Relaxed structures: CrWCo10

In CrWCo10, every Co atom was replaced by Fe, Ni or Rh. Each began in the structure of CrWCo10, and the atoms and the lattice relaxed within its symmetry.

CrWCo10 (Cm), spin-polarized, relaxed in PBEsol (doubtful):
{"group": "Cm", "cell": {"a": 4.99, "b": 7.963, "c": 6.575, "beta": 100.94}, "sites": [["Co", "2a", 0.1648, 0.5, 0.6625], ["Co", "2a", 0.1664, 0, 0.6622], ["Co", "2a", 0.3327, 0.5, 0.3434], ["Co", "2a", 0.3389, 0, 0.3427], ["Co", "4b", 0.1114, 0.2493, 0.4456], ["Co", "4b", 0.2798, 0.2501, 0.1195], ["Co", "4b", 0.444, 0.2441, 0.7761], ["Cr", "2a", 0.4998, 0, 0], ["W", "2a", 0.4997, 0.5, 0.999]]}

CrWRh10 (Cm), held on the lattice of CrWCo10, relaxed in PBEsol:
{"group": "Cm", "cell": {"a": 4.991, "b": 7.963, "c": 6.575, "beta": 100.94}, "sites": [["Cr", "2a", 0.4998, 0, 0.0001], ["Rh", "2a", 0.1672, 0.5, 0.6736], ["Rh", "2a", 0.1694, 0, 0.6728], ["Rh", "2a", 0.33, 0.5, 0.3332], ["Rh", "2a", 0.3366, 0, 0.3315], ["Rh", "4b", 0.1117, 0.2489, 0.447], ["Rh", "4b", 0.2779, 0.2503, 0.1123], ["Rh", "4b", 0.4451, 0.247, 0.7809], ["W", "2a", 0.0004, 0, 0.0005]]}
